Relaxed structures: B2Al5As4Sb3

In B2Al5As4Sb3, every Sb atom was replaced by P or Bi. Each began in the structure of B2Al5As4Sb3, and the atoms and the lattice relaxed within its symmetry.

B2Al5As4P3 (R3m), relaxed in PBEsol (VASP):
{"group": "R3m", "cell": {"a": 3.765, "c": 65.815}, "sites": [["Al", "3a", 0, 0, 0.1452], ["Al", "3a", 0, 0, 0.2848], ["Al", "3a", 0, 0, 0.4269], ["Al", "3a", 0, 0, 0.7085], ["Al", "3a", 0, 0, 0.8635], ["As", "3a", 0, 0, 0.1821], ["As", "3a", 0, 0, 0.3223], ["As", "3a", 0, 0, 0.4638], ["As", "3a", 0, 0, 0.7455], ["B", "3a", 0, 0, 0.5752], ["B", "3a", 0, 0, 0.9989], ["P", "3a", 0, 0, 0.0288], ["P", "3a", 0, 0, 0.605], ["P", "3a", 0, 0, 0.8994]]}

B2Al5As4Bi3 (R3m), relaxed in PBEsol (VASP):
{"group": "R3m", "cell": {"a": 4.02, "c": 70.756}, "sites": [["Al", "3a", 0, 0, 0.1421], ["Al", "3a", 0, 0, 0.2899], ["Al", "3a", 0, 0, 0.429], ["Al", "3a", 0, 0, 0.7162], ["Al", "3a", 0, 0, 0.8552], ["As", "3a", 0, 0, 0.1769], ["As", "3a", 0, 0, 0.3245], ["As", "3a", 0, 0, 0.4638], ["As", "3a", 0, 0, 0.7508], ["B", "3a", 0, 0, 0.5719], ["B", "3a", 0, 0, 0.9983], ["Bi", "3a", 0, 0, 0.0319], ["Bi", "3a", 0, 0, 0.6052], ["Bi", "3a", 0, 0, 0.8944]]}

B2Al5As4Bi3 (R3m), held on the lattice of B2Al5As4Sb3, relaxed in r2SCAN (VASP):
{"group": "R3m", "cell": {"a": 3.99, "c": 69.377}, "sites": [["Al", "3a", 0, 0, 0.145], ["Al", "3a", 0, 0, 0.2839], ["Al", "3a", 0, 0, 0.5711], ["Al", "3a", 0, 0, 0.7103], ["Al", "3a", 0, 0, 0.8581], ["As", "3a", 0, 0, 0.2491], ["As", "3a", 0, 0, 0.5361], ["As", "3a", 0, 0, 0.6756], ["As", "3a", 0, 0, 0.8231], ["B", "3a", 0, 0, 0.0015], ["B", "3a", 0, 0, 0.4282], ["Bi", "3a", 0, 0, 0.1058], ["Bi", "3a", 0, 0, 0.3946], ["Bi", "3a", 0, 0, 0.9676]]}

B2Al5As4Bi3 (R3m), held on the lattice of B2Al5As4Sb3, relaxed in PBEsol (VASP):
{"group": "R3m", "cell": {"a": 3.971, "c": 69.483}, "sites": [["Al", "3a", 0, 0, 0.1448], ["Al", "3a", 0, 0, 0.2837], ["Al", "3a", 0, 0, 0.5709], ["Al", "3a", 0, 0, 0.7101], ["Al", "3a", 0, 0, 0.8579], ["As", "3a", 0, 0, 0.249], ["As", "3a", 0, 0, 0.5361], ["As", "3a", 0, 0, 0.6754], ["As", "3a", 0, 0, 0.823], ["B", "3a", 0, 0, 0.002], ["B", "3a", 0, 0, 0.4283], ["Bi", "3a", 0, 0, 0.1057], ["Bi", "3a", 0, 0, 0.3949], ["Bi", "3a", 0, 0, 0.9681]]}
